Ta3V2W (Cmmm)

This crystal was built from Nb5W (Cmmm) by replacing 60% of the Nb by Ta in an ordered pattern, then replacing Nb by V.

How was it computed?
Structure relaxed by r2SCAN in our DFT code. Relaxed separately: the hybrid HSE06 (our DFT code), PBEsol (our DFT code) and the machine-learned potential PET-MAD-S 1.6.

Computing times, on virtual CPUs of a shared AMD EPYC server
Method | k-points | One run
r2SCAN (our DFT code) | 9×9×12 | 1.8 min on 1 CPU
PBEsol (our DFT code) | 9×9×12 | 1.8 min on 1 CPU
MS1 (VASP) | 9×9×12 | not given
r2SCAN+SOC (our DFT code) | 9×9×12 | 2 min on 2 CPUs
HSE06 (our DFT code) | 7×7×10 | 2 min on 6 CPUs
PET-MAD-S 1.6 | n/a | under 1 s on 1 CPU
PBEsol+DMFT (w2dynamics) | 10×8×8 | not given
One run is the wall time to compute the 6-atom cell from scratch, at fixed geometry with those k-points, plus any analysis of its bands, orbitals and charges, which differs between methods. DMFT's k-points and times are for primitive cells, which can have fewer atoms, and one run covers its bands and all the iterations of its loop.

HSE06 tends to make a metal's bands too wide and its moments too large, so a GGA is often nearer to measurement. The density of states is a broadened average over interpolated bands, and can be 20% or more from the value at the Fermi level itself.

Where are the atoms?
The crystal is orthorhombic (Cmmm). Its primitive cell in extended XYZ format, in Å:
6
Lattice="2.2467 -6.7673 0 2.2467 6.7673 0 0 0 3.1834" pbc="T T T"
Ta 0 0 0
Ta 2.247 -2.274 0
Ta 2.247 2.274 0
V 2.247 -4.46 1.592
V 2.247 4.46 1.592
W 2.247 0 1.592

What does the calculation predict?
Formation energy (eV/atom): r2SCAN gives −0.017, HSE06 gives −0.018, PBEsol gives −0.014, PET-MAD-S 1.6 gives −0.058
Volume per atom (Å³): r2SCAN gives 16.13, HSE06 gives 16.07, PBEsol gives 15.80, PET-MAD-S 1.6 gives 16.28
Bulk modulus (GPa): HSE06 gives 221, PBEsol gives 219, PET-MAD-S 1.6 gives 162
Density of states at E_F (states/eV per atom): r2SCAN gives 1.25, HSE06 gives 0.98, PBEsol gives 1.29
Shear modulus (GPa): PBEsol gives 71, PET-MAD-S 1.6 gives 46
Debye temperature from elasticity (K): PBEsol gives 295, PET-MAD-S 1.6 gives 238
Highest phonon at Γ (cm⁻¹): r2SCAN gives 241, HSE06 gives 252, PBEsol gives 242, PET-MAD-S 1.6 gives 236

It has no band gap in r2SCAN, and the states at the Fermi level are mainly V d and Ta d. It has none in HSE06 either. Dynamical mean-field theory (PBEsol+DMFT in w2dynamics; U = 4.9 eV and J = 0.64 eV on V d) describes the paramagnet at 600 K. Such results depend on U and J. The paramagnet is a Fermi liquid. It has a mass enhancement of 1.3 and no large unscreened d moment.

What is known of its stability?
At 0 K, r2SCAN finds no imaginary vibration at the zone centre.